Relaxed structures: ZnS

A uniaxial stress strained ZnS along [11-20]. Positive strain is tensile. The atoms and the rest of the lattice relaxed, so that the only stress is the imposed one.

ZnS (P63mc), relaxed in MS-PBEl (VASP):
{"group": "P6_3mc", "cell": {"a": 3.835, "c": 6.283}, "sites": [["S", "2b", "1/3", "2/3", 0.3754], ["Zn", "2b", "1/3", "2/3", 0.9994]]}

ZnS (P63mc), -1.2% uniaxial strain along [11-20], relaxed in PBEsol (Quantum ESPRESSO):
{"group": "Cmc2_1", "cell": {"a": 3.733, "b": 6.577, "c": 6.216}, "sites": [["S", "4a", 0, 0.3356, 0.1261], ["Zn", "4a", 0, 0.3333, 0.4991]]}

ZnS (P63mc), -1.2% uniaxial strain along [11-20], relaxed in MS-PBEl (VASP):
{"group": "Cmc2_1", "cell": {"a": 3.789, "b": 6.687, "c": 6.294}, "sites": [["S", "4a", 0, 0.335, 0.1249], ["Zn", "4a", 0, 0.3343, 0.5003]]}

ZnS (P63mc), -1.2% uniaxial strain along [11-20], relaxed in LDA (SIESTA):
{"group": "Cmc2_1", "cell": {"a": 3.72, "b": 6.553, "c": 6.196}, "sites": [["S", "4a", 0, 0.3357, 0.1262], ["Zn", "4a", 0, 0.3333, 0.499]]}

ZnS (P63mc), +1.2% uniaxial strain along [11-20], relaxed in PBEsol (Quantum ESPRESSO):
{"group": "Cmc2_1", "cell": {"a": 3.824, "b": 6.513, "c": 6.189}, "sites": [["S", "4a", 0, 0.3309, 0.625], ["Zn", "4a", 0, 0.3335, 0.0002]]}

ZnS (P63mc), +1.2% uniaxial strain along [11-20], relaxed in MS-PBEl (VASP):
{"group": "Cmc2_1", "cell": {"a": 3.881, "b": 6.612, "c": 6.277}, "sites": [["S", "4a", 0, 0.3194, 0.6248], ["Zn", "4a", 0, 0.3492, 0.0004]]}

ZnS (P63mc), +1.2% uniaxial strain along [11-20], relaxed in LDA (SIESTA):
{"group": "Cmc2_1", "cell": {"a": 3.811, "b": 6.49, "c": 6.165}, "sites": [["S", "4a", 0, 0.3312, 0.625], ["Zn", "4a", 0, 0.333, 0.0002]]}

ZnS (P63mc), +2.4% uniaxial strain along [11-20], relaxed in PBEsol (Quantum ESPRESSO):
{"group": "Cmc2_1", "cell": {"a": 3.869, "b": 6.48, "c": 6.174}, "sites": [["S", "4a", 0, 0.3284, 0.6245], ["Zn", "4a", 0, 0.3337, 0.0007]]}

ZnS (P63mc), +2.4% uniaxial strain along [11-20], relaxed in MS-PBEl (VASP):
{"group": "Cmc2_1", "cell": {"a": 3.927, "b": 6.594, "c": 6.27}, "sites": [["S", "4a", 0, 0.3303, 0.6239], ["Zn", "4a", 0, 0.3322, 0.0013]]}

ZnS (P63mc), +2.4% uniaxial strain along [11-20], relaxed in LDA (SIESTA):
{"group": "Cmc2_1", "cell": {"a": 3.856, "b": 6.455, "c": 6.15}, "sites": [["S", "4a", 0, 0.328, 0.6244], ["Zn", "4a", 0, 0.334, 0.0008]]}

ZnS (P63mc), +2.4% uniaxial strain along [11-20], other dimensions held, relaxed in PBEsol (Quantum ESPRESSO):
{"group": "Cmc2_1", "cell": {"a": 3.869, "b": 6.545, "c": 6.203}, "sites": [["S", "4a", 0, 0.33, 0.6244], ["Zn", "4a", 0, 0.3336, 0.0008]]}

ZnS (P63mc), +2.4% uniaxial strain along [11-20], other dimensions held, relaxed in MS-PBEl (VASP):
{"group": "Cmc2_1", "cell": {"a": 3.927, "b": 6.642, "c": 6.283}, "sites": [["S", "4a", 0, 0.3368, 0.6243], ["Zn", "4a", 0, 0.3244, 0.0009]]}

ZnS (P63mc), +2.4% uniaxial strain along [11-20], other dimensions held, relaxed in LDA (SIESTA):
{"group": "Cmc2_1", "cell": {"a": 3.856, "b": 6.522, "c": 6.179}, "sites": [["S", "4a", 0, 0.3298, 0.6243], ["Zn", "4a", 0, 0.3337, 0.0009]]}
